Relaxed structures: BaCo2Si2

Films of BaCo2Si2 were cut with (100) or (101) faces. Each has the bulk's composition, and bare surfaces. Indices refer to the conventional cell of the ordered crystal (I4/mmm). The in-plane lattice was held at the bulk's, and all atoms relaxed.

The (100) surface of BaCo2Si2 (I4/mmm), 7.8 Å film, relaxed in r2SCAN:
20
Lattice="12.2817 0 0 0 3.8998 0 0 0 18.8151" pbc="T T F"
Ba 0 0 6.935
Ba 6.141 1.95 6.854
Si 2.732 1.95 7.136
Si 9.55 1.95 7.136
Co 3.645 0 7.551
Co 8.636 0 7.551
Co 3.738 1.95 9.184
Co 8.544 1.95 9.184
Si 1.289 1.95 9.335
Si 10.992 1.95 9.335
Si 4.852 0 9.48
Si 7.43 0 9.48
Co 2.403 0 9.631
Co 9.879 0 9.631
Co 2.495 1.95 11.264
Co 9.786 1.95 11.264
Si 3.409 0 11.679
Si 8.873 0 11.679
Ba 6.141 1.95 11.88
Ba 0 0 11.961

The (100) surface of BaCo2Si2 (I4/mmm), 7.8 Å film, relaxed in PBEsol:
20
Lattice="11.934 0 0 0 3.8769 0 0 0 18.8151" pbc="T T F"
Ba 5.967 1.938 6.836
Ba 0 0 6.95
Si 2.651 1.938 7.107
Si 9.283 1.938 7.107
Co 3.582 0 7.548
Co 8.352 0 7.548
Co 3.639 1.938 9.168
Co 8.295 1.938 9.168
Si 1.236 1.938 9.315
Si 10.698 1.938 9.315
Si 4.731 0 9.5
Si 7.203 0 9.5
Co 2.328 0 9.647
Co 9.606 0 9.647
Co 2.385 1.938 11.267
Co 9.549 1.938 11.267
Si 3.316 0 11.708
Si 8.618 0 11.708
Ba 5.967 1.938 11.865
Ba 0 0 11.979

The (101) surface of BaCo2Si2 (I4/mmm), 11.1 Å film, relaxed in r2SCAN:
15
Lattice="6.7314 0.0386 0 -1.1511 3.7261 0 0 0 22.8936" pbc="T T F"
Si 4.575 1.413 6.39
Co 3.783 3.209 7.097
Ba 1.201 0.371 7.558
Co 4.514 1.395 8.734
Si 2.962 2.956 9.085
Si 6.119 1.89 10.162
Co 4.569 3.452 10.533
Ba 2.35 0.726 11.447
Co 5.711 1.764 12.36
Si 4.161 3.326 12.732
Si 0.586 2.222 13.808
Co 0.186 0.057 14.16
Ba 3.498 1.081 15.336
Co -0.234 1.969 15.796
Si 0.125 0.039 16.503

The (101) surface of BaCo2Si2 (I4/mmm), 11.1 Å film, relaxed in PBEsol:
15
Lattice="6.5666 -0.0003 0 -1.1443 3.7042 0 0 0 22.8936" pbc="T T F"
Si 4.387 1.355 6.406
Co 3.601 3.141 7.136
Ba 1.126 0.348 7.577
Co 4.356 1.346 8.752
Si 2.783 2.889 9.126
Si 5.984 1.849 10.156
Co 4.424 3.395 10.537
Ba 2.288 0.707 11.447
Co 5.575 1.722 12.357
Si 4.015 3.269 12.737
Si 0.649 2.229 13.768
Co 0.221 0.068 14.142
Ba 3.451 1.066 15.317
Co -0.169 1.977 15.758
Si 0.189 0.058 16.488
